Relaxed structures: Lu2TaNbO8

In Lu2TaNbO8, every Lu atom was replaced by Sc or Y. Each began in the structure of Lu2TaNbO8, and the atoms and the lattice relaxed within its symmetry.

Y2TaNbO8 (P2), relaxed in PBEsol (GPAW):
{"group": "P2", "cell": {"a": 5.088, "b": 5.395, "c": 5.276, "beta": 96.42}, "sites": [["Nb", "1c", 0.5, 0.2981, 0], ["O", "2e", 0.251, 0.9228, 0.3462], ["O", "2e", 0.2514, 0.0803, 0.8486], ["O", "2e", 0.2614, 0.5598, 0.7354], ["O", "2e", 0.2678, 0.4407, 0.2367], ["Ta", "1d", 0.5, 0.696, 0.5], ["Y", "1a", 0, 0.7612, 0], ["Y", "1b", 0, 0.2376, 0.5]]}

Sc2TaNbO8 (P2), held on the lattice of Lu2TaNbO8, relaxed in r2SCAN (VASP):
{"group": "P2", "cell": {"a": 5.065, "b": 5.384, "c": 5.254, "beta": 95.87}, "sites": [["Nb", "1c", 0.5, 0.3176, 0], ["O", "2e", 0.2314, 0.895, 0.3461], ["O", "2e", 0.2317, 0.1072, 0.8474], ["O", "2e", 0.2858, 0.6063, 0.7947], ["O", "2e", 0.2863, 0.3961, 0.2952], ["Sc", "1a", 0, 0.804, 0], ["Sc", "1b", 0, 0.1908, 0.5], ["Ta", "1d", 0.5, 0.6785, 0.5]]}

Sc2TaNbO8 (P2), held on the lattice of Lu2TaNbO8, relaxed in PBEsol (GPAW):
{"group": "P2", "cell": {"a": 5.044, "b": 5.351, "c": 5.224, "beta": 96.13}, "sites": [["Nb", "1c", 0.5, 0.317, 0], ["O", "2e", 0.2295, 0.8969, 0.3457], ["O", "2e", 0.2319, 0.1062, 0.8474], ["O", "2e", 0.2844, 0.6063, 0.7945], ["O", "2e", 0.2854, 0.3957, 0.2938], ["Sc", "1a", 0, 0.8027, 0], ["Sc", "1b", 0, 0.1918, 0.5], ["Ta", "1d", 0.5, 0.6782, 0.5]]}
